Relaxed structures: Zr2CS

Biaxial strain was applied to Zr2CS in the (11-20) plane. Positive strain is tensile. The atoms and the rest of the lattice relaxed, so that the only stress is the imposed one.

Zr2CS (P63/mmc), -1.2% biaxial strain in the (11-20) plane, relaxed in r2SCAN (VASP):
{"group": "Cmcm", "cell": {"a": 3.456, "b": 5.864, "c": 12.059}, "sites": [["C", "4a", 0, 0, 0], ["S", "4c", 0, 0.3304, 0.25], ["Zr", "8f", 0, 0.3339, 0.6006]]}

Zr2CS (P63/mmc), -1.2% biaxial strain in the (11-20) plane, relaxed in PBEsol (Quantum ESPRESSO):
{"group": "Cmcm", "cell": {"a": 3.415, "b": 5.794, "c": 11.956}, "sites": [["C", "4a", 0, 0, 0], ["S", "4c", 0, 0.3299, 0.25], ["Zr", "8f", 0, 0.3341, 0.6016]]}

Zr2CS (P63/mmc), +1.2% biaxial strain in the (11-20) plane, relaxed in r2SCAN (VASP):
{"group": "Cmcm", "cell": {"a": 3.404, "b": 6.007, "c": 12.352}, "sites": [["C", "4a", 0, 0, 0], ["S", "4c", 0, 0.3355, 0.75], ["Zr", "8f", 0, 0.333, 0.0998]]}

Zr2CS (P63/mmc), +1.2% biaxial strain in the (11-20) plane, relaxed in PBEsol (Quantum ESPRESSO):
{"group": "Cmcm", "cell": {"a": 3.36, "b": 5.935, "c": 12.246}, "sites": [["C", "4a", 0, 0, 0], ["S", "4c", 0, 0.336, 0.75], ["Zr", "8f", 0, 0.3328, 0.1008]]}

Zr2CS (P63/mmc), +2.4% biaxial strain in the (11-20) plane, relaxed in r2SCAN (VASP):
{"group": "Cmcm", "cell": {"a": 3.382, "b": 6.078, "c": 12.498}, "sites": [["C", "4a", 0, 0, 0], ["S", "4c", 0, 0.337, 0.75], ["Zr", "8f", 0, 0.333, 0.0993]]}

Zr2CS (P63/mmc), +2.4% biaxial strain in the (11-20) plane, relaxed in PBEsol (Quantum ESPRESSO):
{"group": "Cmcm", "cell": {"a": 3.338, "b": 6.005, "c": 12.392}, "sites": [["C", "4a", 0, 0, 0], ["S", "4c", 0, 0.3381, 0.75], ["Zr", "8f", 0, 0.3324, 0.1004]]}

Zr2CS (P63/mmc), +2.4% biaxial strain in the (11-20) plane, other dimensions held, relaxed in r2SCAN (VASP):
{"group": "Cmcm", "cell": {"a": 3.427, "b": 6.078, "c": 12.498}, "sites": [["C", "4a", 0, 0, 0], ["S", "4c", 0, 0.3355, 0.75], ["Zr", "8f", 0, 0.3332, 0.099]]}

Zr2CS (P63/mmc), +2.4% biaxial strain in the (11-20) plane, other dimensions held, relaxed in PBEsol (Quantum ESPRESSO):
{"group": "Cmcm", "cell": {"a": 3.386, "b": 6.005, "c": 12.392}, "sites": [["C", "4a", 0, 0, 0], ["S", "4c", 0, 0.3361, 0.75], ["Zr", "8f", 0, 0.3328, 0.1001]]}
